Relaxed structures: Zn4Se2STe

Biaxial strain was applied to Zn4Se2STe in the (010) plane. Positive strain is tensile. Indices refer to the conventional cell of the ordered crystal (Pm). The atoms and the rest of the lattice relaxed, so that the only stress is the imposed one.

Zn4Se2STe (Pm), -1.5% biaxial strain in the (010) plane, relaxed in PBEsol (GPAW):
{"group": "Pm", "cell": {"a": 6.834, "b": 4.062, "c": 6.838, "beta": 109.34}, "sites": [["S", "1b", 0.8755, 0.5, 0.6214], ["Se", "1a", 0.3754, 0, 0.6226], ["Se", "1b", 0.3772, 0.5, 0.1267], ["Te", "1a", 0.8772, 0, 0.1253], ["Zn", "1a", 0.4838, 0, 0.9957], ["Zn", "1a", 0.9971, 0, 0.522], ["Zn", "1b", 0.0042, 0.5, 0.9789], ["Zn", "1b", 0.5094, 0.5, 0.5075]]}

Zn4Se2STe (Pm), -0.75% biaxial strain in the (010) plane, relaxed in PBEsol (GPAW):
{"group": "Pm", "cell": {"a": 6.886, "b": 4.038, "c": 6.89, "beta": 109.34}, "sites": [["S", "1b", 0.875, 0.5, 0.6222], ["Se", "1a", 0.3748, 0, 0.6234], ["Se", "1b", 0.3764, 0.5, 0.1271], ["Te", "1a", 0.8765, 0, 0.1259], ["Zn", "1a", 0.4848, 0, 0.9951], ["Zn", "1a", 0.9977, 0, 0.5211], ["Zn", "1b", 0.0049, 0.5, 0.9784], ["Zn", "1b", 0.5098, 0.5, 0.5068]]}

Zn4Se2STe (Pm), +0.75% biaxial strain in the (010) plane, relaxed in PBEsol (GPAW):
{"group": "Pm", "cell": {"a": 6.99, "b": 3.993, "c": 6.995, "beta": 109.34}, "sites": [["S", "1b", 0.8743, 0.5, 0.6238], ["Se", "1a", 0.3738, 0, 0.6248], ["Se", "1b", 0.3749, 0.5, 0.1278], ["Te", "1a", 0.8753, 0, 0.1268], ["Zn", "1a", 0.4865, 0, 0.9942], ["Zn", "1a", 0.9986, 0, 0.5193], ["Zn", "1b", 0.0061, 0.5, 0.9774], ["Zn", "1b", 0.5105, 0.5, 0.5058]]}

Zn4Se2STe (Pm), +1.5% biaxial strain in the (010) plane, relaxed in PBEsol (GPAW):
{"group": "Pm", "cell": {"a": 7.042, "b": 3.973, "c": 7.047, "beta": 109.34}, "sites": [["S", "1b", 0.8741, 0.5, 0.6245], ["Se", "1a", 0.3735, 0, 0.6255], ["Se", "1b", 0.3743, 0.5, 0.1281], ["Te", "1a", 0.8747, 0, 0.1272], ["Zn", "1a", 0.4873, 0, 0.9938], ["Zn", "1a", 0.9989, 0, 0.5186], ["Zn", "1b", 0.0066, 0.5, 0.9771], ["Zn", "1b", 0.5107, 0.5, 0.5053]]}

Zn4Se2STe (Pm), +1.5% biaxial strain in the (010) plane, other dimensions held, relaxed in PBEsol (GPAW):
{"group": "Pm", "cell": {"a": 7.042, "b": 4.015, "c": 7.047, "beta": 109.34}, "sites": [["S", "1b", 0.8745, 0.5, 0.6243], ["Se", "1a", 0.374, 0, 0.6251], ["Se", "1b", 0.3747, 0.5, 0.1274], ["Te", "1a", 0.8751, 0, 0.1267], ["Zn", "1a", 0.4869, 0, 0.9942], ["Zn", "1a", 0.9986, 0, 0.5189], ["Zn", "1b", 0.006, 0.5, 0.9777], ["Zn", "1b", 0.5103, 0.5, 0.5056]]}
